Tetragonal Mn2Fe3PtNi4 from first principles

Mn2Fe3PtNi4 was modelled from Mn2Fe3PdNi4 (Cmm2; itself made from NiFe by substitution) by replacing Pd by Pt.

Method
PBE: plane-wave DFT (VASP), gave the structure
MACE-MPA-0: machine-learned potential, relaxed for itself
r2SCAN: meta-GGA DFT (VASP), at the PBE geometry

Computing times, on virtual CPUs of a shared server
Method | k-points | One run
PBE (VASP) | 12×12×2 | 5.4 min on 16 CPUs
r2SCAN (VASP) | 12×12×2 | 17 min on 16 CPUs
MACE-MPA-0 | n/a | under 1 s on 1 CPU
One run is the wall time to compute the 10-atom cell from scratch, at fixed geometry with those k-points, plus any analysis of its bands, orbitals and charges, which differs between methods.

The density of states is a broadened average over interpolated bands, and can be 20% or more from the value at the Fermi level itself. The formation energy's elemental references include antiferromagnetic fcc Mn. The spins were started parallel, and another order may lie lower.

Structure
The crystal is tetragonal (P4mm). Its primitive cell in JSON:
{"lattice_angstrom": [[1.8766, 0.0, 1.8766], [1.8766, 0.0, -1.8766], [0.0, 17.4646, 0.0]], "species": ["Mn", "Mn", "Fe", "Fe", "Fe", "Ni", "Ni", "Ni", "Ni", "Pt"], "fractional": [[0.0, 0.0, 0.6062], [0.0, 0.0, 0.1878], [0.0, 0.0, 0.9934], [0.0, 0.0, 0.8006], [0.0, 0.0, 0.4117], [0.5, 0.5, 0.8969], [0.5, 0.5, 0.705], [0.5, 0.5, 0.5079], [0.5, 0.5, 0.089], [0.5, 0.5, 0.3015]]}

Properties
Property | PBE | MACE-MPA-0 | r2SCAN
Formation energy (eV/atom) | −0.055 | −0.056 | n/a
Spin moment per atom (μB) | 1.82 | n/a | 1.98
Volume per atom (Å³) | 12.30 | 12.37 | n/a
Bulk modulus (GPa) | n/a | 145 | n/a
Density of states at E_F (states/eV per atom) | 0.79 | n/a | 0.66

It has no band gap in PBE, and the states at the Fermi level are mainly Fe d and Ni d.

Stability
At 0 K, MACE-MPA-0 finds no imaginary vibration at the zone centre.